Computed properties of In2GaBTe6 (P-6m2)

This crystal was derived from In2GaAlS6 (P-6m2; itself made from InGaO3 by substitution) by replacing Al by Fe, then replacing S by Te, then replacing Fe by B.

We optimised the atoms and lattice with plane-wave PBEsol in VASP, keeping the symmetry. For comparison we relaxed it with the machine-learned potential MACE-MPA-0.

Computing times, on virtual CPUs of a shared server
Method | k-points | Work | Runs | Total CPU time
PBEsol (VASP) | 9×9×2 | 6 cells of 10 atoms, relaxed | 43 | 3.7 h
r2SCAN+rVV10 (VASP) | 9×9×2 | 2 cells of 10 atoms, fixed geometry | 11 | 5.6 h
MACE-MPA-0 | n/a | 6 cells of 10 atoms, relaxed, some with phonons and elastic constants | 125 | 0.7 min
This crystal was computed as one of a series. A total includes any relaxation, mostly from another method's geometry, and further runs for band edges, spin states, other properties or references, whose cells and meshes can differ.

A machine-learned potential finds that this structure, once disturbed, distorts and gains at least 193 meV per atom. The density of states is a broadened average over interpolated bands, and can be 20% or more from the value at the Fermi level itself.

The crystal is hexagonal (P-6m2). Its primitive cell in POSCAR format:
In2GaBTe6
1.0
4.4235 0 0
-2.2118 3.8309 0
0 0 17.2525
B Te Ga In
1 6 1 2
Direct
0.3333 0.6667 0
0.3333 0.6667 0.1367
0.6667 0.3333 0.6754
0.6667 0.3333 0.3246
0.3333 0.6667 0.8633
0 0 0
0 0 0.5
0.6667 0.3333 0.5
0 0 0.2369
0 0 0.7631

Property | Method and value
Formation energy (eV/atom) | PBEsol gives 0.190, MACE-MPA-0 gives 0.132
Volume per atom (Å³) | PBEsol gives 29.24, MACE-MPA-0 gives 30.42
Density of states at E_F (states/eV per atom) | PBEsol gives 0.41

It has no band gap in PBEsol, and the states at the Fermi level are mainly Te p.

At 0 K, MACE-MPA-0 finds it unstable, with imaginary vibration at the zone centre (down to 231i cm⁻¹). In PBEsol it is unstable against its elements.